Relaxed structures from a DFT study of Sn on Hf's site in HfS2 (P-3m1)

They can include metastable forms and reference structures, such as a clean host or a free molecule. Learned potentials proposed many of the starting structures, and made any amorphous part.

A periodic cell (Hf17S36Sn, charge -2), relaxed in DD-RSH-CAM:
54
Lattice="10.8913 0 0 5.4457 9.4321 0 0 0 11.7602" pbc="T T T"
Hf 3.662 0.007 0.019
Hf 1.828 3.149 0.021
Hf 9.075 3.107 0.012
Hf 7.242 6.31 0.003
Hf 12.649 9.412 0.002
Sn 16.326 9.423 0.028
Hf 10.872 6.272 0.051
S 5.426 5.227 1.44
S 9.035 5.218 1.442
S 14.415 8.332 1.423
S 3.666 2.113 1.469
S 7.23 2.086 1.451
S 10.902 2.209 1.462
S 12.684 5.248 1.474
S 7.366 8.348 1.453
S 10.884 8.339 1.483
S 1.808 1.048 4.449
S 5.446 1.052 4.45
S 10.888 4.176 4.445
S 9.065 7.34 4.441
S 12.719 7.342 4.44
S 9.081 1.048 4.454
S 3.629 4.189 4.455
S 7.262 4.187 4.459
S 5.446 7.339 4.452
Hf 3.629 0.001 5.879
Hf 7.262 0 5.883
Hf 1.812 3.139 5.888
Hf 5.443 3.142 5.892
Hf 9.076 3.138 5.891
Hf 3.632 6.288 5.885
Hf 7.26 6.287 5.884
Hf 10.893 6.287 5.858
Hf 5.445 9.43 5.888
S 3.627 2.089 7.322
S 7.259 2.092 7.324
S 10.892 2.09 7.325
S 5.447 5.244 7.324
S 9.081 5.242 7.309
S 12.699 5.24 7.308
S 7.261 8.381 7.317
S 10.889 8.375 7.306
S 14.521 8.382 7.322
S 5.428 1.073 10.297
S 8.957 1.06 10.339
S 3.63 4.164 10.306
S 7.276 4.196 10.336
S 10.887 4.191 10.336
S 5.409 7.216 10.326
S 9.085 7.331 10.329
S 12.647 7.304 10.31
S 1.887 1.078 10.367
Hf 5.442 3.143 11.731
Hf 14.482 6.267 11.756

A periodic cell (Hf17S36Sn, charge +2), relaxed in DD-RSH-CAM:
54
Lattice="10.8913 0 0 5.4457 9.4321 0 0 0 11.7602" pbc="T T T"
Hf 8.947 3.104 0.036
Hf 10.922 6.245 0.021
Hf 5.499 3.179 0.13
Hf 9.073 9.368 0.11
Hf 7.37 6.348 0.233
Hf 14.582 6.396 0.156
S 10.374 0.807 1.359
S 3.537 2.145 1.433
S 12.79 5.197 1.431
S 7.214 2.041 1.486
S 9.186 5.11 1.504
S 5.459 5.294 1.547
S 10.967 8.337 1.454
S 14.425 8.704 1.534
S 7.444 8.346 1.55
S 1.819 1.077 4.442
S 5.449 1.067 4.438
S 9.079 1.082 4.448
S 3.627 4.221 4.436
S 7.271 4.22 4.444
S 10.896 4.208 4.447
S 5.45 7.353 4.451
S 9.081 7.356 4.459
S 12.712 7.356 4.451
Hf 3.635 0.029 5.881
Hf 7.259 0.025 5.886
Hf 10.898 0.023 5.869
Hf 5.447 3.173 5.86
Hf 9.078 3.176 5.893
Hf 12.717 3.17 5.882
Hf 7.266 6.308 5.893
Hf 10.894 6.303 5.893
Hf 14.527 6.305 5.89
S 3.642 2.127 7.316
S 7.25 2.128 7.306
S 10.899 2.115 7.322
S 5.45 5.255 7.324
S 9.081 5.261 7.337
S 12.712 5.26 7.332
S 7.263 8.411 7.322
S 10.897 8.409 7.321
S 14.53 8.408 7.319
S 8.838 1.158 10.05
S 2.037 1.124 10.164
S 5.368 1.149 10.346
S 3.806 4.391 10.304
S 5.524 7.219 10.318
S 7.274 4.2 10.421
S 9.105 7.29 10.392
S 12.77 7.303 10.373
S 10.899 4.001 10.468
Sn 10.865 0.128 10.815
Hf 2.118 3.304 11.548
Hf 7.096 0.016 11.638
